Relaxed structures: In5PSb4

Hydrostatic pressure was applied to In5PSb4. The atoms and the lattice relaxed at each pressure.

In5PSb4 (Cmmm), at 1 GPa, relaxed in r2SCAN (VASP):
{"group": "Cmmm", "cell": {"a": 5.687, "b": 23.533, "c": 4.025}, "sites": [["In", "2b", 0, 0.5, 0], ["In", "4i", 0, 0.0774, 0], ["In", "4i", 0, 0.2754, 0], ["P", "2d", 0, 0, 0.5], ["Sb", "4j", 0, 0.1735, 0.5], ["Sb", "4j", 0, 0.3708, 0.5]]}

In5PSb4 (Cmmm), at 1 GPa, relaxed in PBEsol (VASP):
{"group": "Cmmm", "cell": {"a": 5.421, "b": 23.388, "c": 3.971}, "sites": [["In", "2b", 0, 0.5, 0], ["In", "4i", 0, 0.0798, 0], ["In", "4i", 0, 0.2833, 0], ["P", "2d", 0, 0, 0.5], ["Sb", "4j", 0, 0.1791, 0.5], ["Sb", "4j", 0, 0.3826, 0.5]]}

In5PSb4 (Cmmm), at 2 GPa, relaxed in r2SCAN (VASP):
{"group": "Cmmm", "cell": {"a": 5.629, "b": 23.372, "c": 4.001}, "sites": [["In", "2b", 0, 0.5, 0], ["In", "4i", 0, 0.0778, 0], ["In", "4i", 0, 0.2763, 0], ["P", "2d", 0, 0, 0.5], ["Sb", "4j", 0, 0.1743, 0.5], ["Sb", "4j", 0, 0.3726, 0.5]]}

In5PSb4 (Cmmm), at 2 GPa, relaxed in PBEsol (VASP):
{"group": "Cmmm", "cell": {"a": 5.367, "b": 23.324, "c": 3.943}, "sites": [["In", "2b", 0, 0.5, 0], ["In", "4i", 0, 0.0802, 0], ["In", "4i", 0, 0.2844, 0], ["P", "2d", 0, 0, 0.5], ["Sb", "4j", 0, 0.1801, 0.5], ["Sb", "4j", 0, 0.3842, 0.5]]}

In5PSb4 (Cmmm), at 3 GPa, relaxed in r2SCAN (VASP):
{"group": "Cmmm", "cell": {"a": 5.572, "b": 23.223, "c": 3.981}, "sites": [["In", "2b", 0, 0.5, 0], ["In", "4i", 0, 0.0782, 0], ["In", "4i", 0, 0.2774, 0], ["P", "2d", 0, 0, 0.5], ["Sb", "4j", 0, 0.1751, 0.5], ["Sb", "4j", 0, 0.3744, 0.5]]}

In5PSb4 (Cmmm), at 3 GPa, relaxed in PBEsol (VASP):
{"group": "Cmmm", "cell": {"a": 5.322, "b": 23.279, "c": 3.913}, "sites": [["In", "2b", 0, 0.5, 0], ["In", "4i", 0, 0.0807, 0], ["In", "4i", 0, 0.2855, 0], ["P", "2d", 0, 0, 0.5], ["Sb", "4j", 0, 0.181, 0.5], ["Sb", "4j", 0, 0.3856, 0.5]]}
